Ag5Cu4Ge2Sb (P3m1)

This crystal was derived from Ni5Cu4Sn2Sb (P3m1; itself made from Ni3Sn by substitution) by replacing Sn by Ge, then replacing Ni by Ag.

VASP relaxed the cell in PBEsol, with PBE PAW potentials (Cu, Ge_d, Ag, Sb), a 500 eV cutoff, Gaussian smearing of 0.1 eV. A copy was also relaxed with the machine-learned potential PET-OMat-S.

Computing times, on virtual CPUs of a shared Intel Xeon server
Method | k-points | One run
PBEsol (VASP) | 9×9×3 | 3.3 min on 2 CPUs
r2SCAN (VASP) | 9×9×3 | 4.3 min on 6 CPUs
PET-OMat-S | n/a | under 1 s on 1 CPU
One run is the wall time to compute the 12-atom cell from scratch, at fixed geometry with those k-points, plus any analysis of its bands, orbitals and charges, which differs between methods.

An atom moved by 1.0 Å as the cell relaxed, so its bonds may not be those that it was built with. A machine-learned potential finds that this structure, once disturbed, distorts and gains at least 11 meV per atom. The density of states is a broadened average over interpolated bands, and can be 20% or more from the value at the Fermi level itself.

The crystal is trigonal (P3m1). Its primitive cell in POSCAR format:
Ag5Cu4Ge2Sb
1.0
4.3269 0 0
-2.1634 3.7472 0
0 0 11.9141
Ag Cu Ge Sb
5 4 2 1
Direct
0.3333 0.6667 0.159
0 0 0.4427
0.6667 0.3333 0.5717
0.6667 0.3333 0.8338
0 0 0.6801
0.6667 0.3333 0.0598
0 0 0.2194
0.3333 0.6667 0.5325
0.3333 0.6667 0.9431
0 0 0.005
0.3333 0.6667 0.7397
0.6667 0.3333 0.3132

At 0 K, PET-OMat-S finds it unstable against strain. In PBEsol it is unstable against its elements.

Property | PBEsol | PET-OMat-S
Formation energy (eV/atom) | 0.121 | 0.123
Volume per atom (Å³) | 16.10 | 16.89
Density of states within 0.4 eV of E_F (states/eV per atom) | 0.35 | n/a

It has no band gap in PBEsol.